Relaxed structures: Ca2AuBi

Films of Ca2AuBi with (110) faces were cut to different thicknesses. Each has the bulk's composition, and bare surfaces. The in-plane lattice was held at the bulk's, and all atoms relaxed.

Ca2AuBi (Fm-3m), relaxed in r2SCAN (VASP):
{"group": "Fm-3m", "cell": {"a": 7.583}, "sites": [["Au", "4a", 0, 0, 0], ["Bi", "4b", 0, 0, 0.5], ["Ca", "8c", 0.25, 0.25, 0.25]]}

Ca2AuBi (Fm-3m), relaxed in PBEsol (GPAW):
{"group": "Fm-3m", "cell": {"a": 7.493}, "sites": [["Au", "4a", 0, 0, 0], ["Bi", "4b", 0, 0, 0.5], ["Ca", "8c", 0.25, 0.25, 0.25]]}

The (110) surface of Ca2AuBi (Fm-3m), 5.3 Å film, relaxed in r2SCAN (VASP):
8
Lattice="5.362 0 0 0 7.583 0 0 0 15.6468" pbc="T T F"
Bi 2.681 0 6.314
Ca 0 1.89 6.596
Ca 0 5.693 6.596
Au 2.681 3.792 6.747
Au 0 0 8.899
Ca 2.681 1.902 9.051
Ca 2.681 5.681 9.051
Bi 0 3.792 9.333

The (110) surface of Ca2AuBi (Fm-3m), 5.3 Å film, relaxed in PBEsol (GPAW):
8
Lattice="5.298 0 0 0 7.4925 0 0 0 15.6468" pbc="T T F"
Bi 2.649 0 6.343
Ca 0 1.885 6.586
Ca 0 5.607 6.586
Au 2.649 3.746 6.791
Au 0 0 8.856
Ca 2.649 1.861 9.06
Ca 2.649 5.632 9.06
Bi 0 3.746 9.304

The (110) surface of Ca2AuBi (Fm-3m), 7.9 Å film, relaxed in r2SCAN (VASP):
12
Lattice="5.362 0 0 0 7.583 0 0 0 18.2935" pbc="T T F"
Bi 2.681 0 6.295
Ca 0 1.854 6.544
Ca 0 5.729 6.544
Au 2.681 3.792 6.815
Au 0 0 9.147
Ca 2.681 1.807 9.147
Bi 0 3.792 9.147
Ca 2.681 5.776 9.147
Au 2.681 3.792 11.479
Ca 0 1.854 11.75
Ca 0 5.729 11.75
Bi 2.681 0 11.998

The (110) surface of Ca2AuBi (Fm-3m), 7.9 Å film, relaxed in PBEsol (GPAW):
12
Lattice="5.298 0 0 0 7.4925 0 0 0 18.2935" pbc="T T F"
Bi 2.649 0 6.325
Ca 0 1.842 6.556
Ca 0 5.651 6.556
Au 2.649 3.746 6.861
Au 0 0 9.147
Ca 2.649 1.772 9.147
Bi 0 3.746 9.147
Ca 2.649 5.721 9.147
Au 2.649 3.746 11.432
Ca 0 1.842 11.738
Ca 0 5.651 11.738
Bi 2.649 0 11.969

The (110) surface of Ca2AuBi (Fm-3m), 10.6 Å film, relaxed in r2SCAN (VASP):
16
Lattice="5.362 0 0 0 7.583 0 0 0 20.9403" pbc="T T F"
Bi 2.681 0 6.264
Ca 0 1.846 6.528
Ca 0 5.737 6.528
Au 2.681 3.792 6.75
Au 0 0 9.086
Ca 2.681 1.85 9.083
Bi 0 3.792 9.144
Ca 2.681 5.733 9.083
Bi 2.681 0 11.796
Ca 0 1.942 11.857
Au 2.681 3.792 11.854
Ca 0 5.641 11.857
Au 0 0 14.19
Ca 2.681 1.946 14.412
Ca 2.681 5.637 14.412
Bi 0 3.792 14.676

The (110) surface of Ca2AuBi (Fm-3m), 10.6 Å film, relaxed in PBEsol (GPAW):
16
Lattice="5.298 0 0 0 7.4925 0 0 0 20.9403" pbc="T T F"
Bi 2.649 0 6.333
Ca 0 1.837 6.55
Ca 0 5.656 6.55
Au 2.649 3.746 6.816
Au 0 0 9.116
Ca 2.649 1.824 9.118
Bi 0 3.746 9.139
Ca 2.649 5.668 9.118
Bi 2.649 0 11.801
Ca 0 1.922 11.823
Au 2.649 3.746 11.825
Ca 0 5.57 11.823
Au 0 0 14.125
Ca 2.649 1.909 14.39
Ca 2.649 5.583 14.39
Bi 0 3.746 14.607
